Crystal record: Mg2AlGaAs2O2 (Pc)

Mg2AlGaAs2O2 was modelled from MgGaNO (Pca21) by replacing N by As, then replacing 50% of the Ga by Al in an ordered pattern.

The geometry is from r2SCAN (500 eV cutoff) under symmetry constraints. Values from the hybrid HSE06 and PBEsol follow a separate relaxation.

Computing times, on virtual CPUs of a shared Intel Xeon server
Method | k-points | One run
r2SCAN | 4×3×4 | 2.7 min on 1 CPU
PBEsol | 4×3×4 | 67 s on 1 CPU
r2SCAN+D3(BJ) | 4×3×4 | 82 s on 1 CPU
DD-r2SCANH | 2×2×2 | 2.1 min on 1 CPU
HSE06 | 3×2×3 | 3 min on 1 CPU
One run is the wall time to compute the 16-atom cell from scratch, at fixed geometry with those k-points, plus any analysis of its bands, orbitals and charges, which differs between methods. One run of DD-r2SCANH leaves out the run for its permittivity. Semilocal runs correct the energies, forces and stresses of HSE06 for a coarse k-mesh, and a single run's time leaves them out.

The HSE06 k-mesh is coarse, which can put its gap about 0.05 eV off.

The crystal is monoclinic (Pc). Its primitive cell in POSCAR format:
Mg2AlGaAs2O2
1.0
6.2522 0 -0.004
0 7.1444 0
-0.0038 0 5.9982
As O Mg Al Ga
4 4 4 2 2
Direct
0.077 0.6518 0.6489
0.9213 0.3454 0.1424
0.4213 0.6546 0.1424
0.577 0.3482 0.6489
0.0857 0.103 0.6123
0.9201 0.8848 0.1113
0.4201 0.1152 0.1113
0.5857 0.897 0.6123
0.127 0.0768 0.9512
0.8753 0.9232 0.4547
0.3753 0.0768 0.4547
0.627 0.9232 0.9512
0.0434 0.6592 0.0519
0.5434 0.3408 0.0519
0.9502 0.3464 0.5427
0.4502 0.6536 0.5427

Property | r2SCAN | HSE06 | PBEsol
Band gap (eV) | 1.61 | 1.88 | 0.97
Formation energy (eV/atom) | −1.520 | −1.445 | −1.364
Volume per atom (Å³) | 16.75 | 16.74 | 16.66
Mean static permittivity | 11.8 | n/a | n/a
Harmonic-mean electron mass (m_e) | 0.218 | 0.216 | n/a

In r2SCAN the gap is indirect; the valence edge is mainly As p. The hybrid DD-r2SCANH in a DFT program disagrees on the band gap, giving 2.37 eV.

At 0 K, r2SCAN finds no imaginary vibration at the zone centre.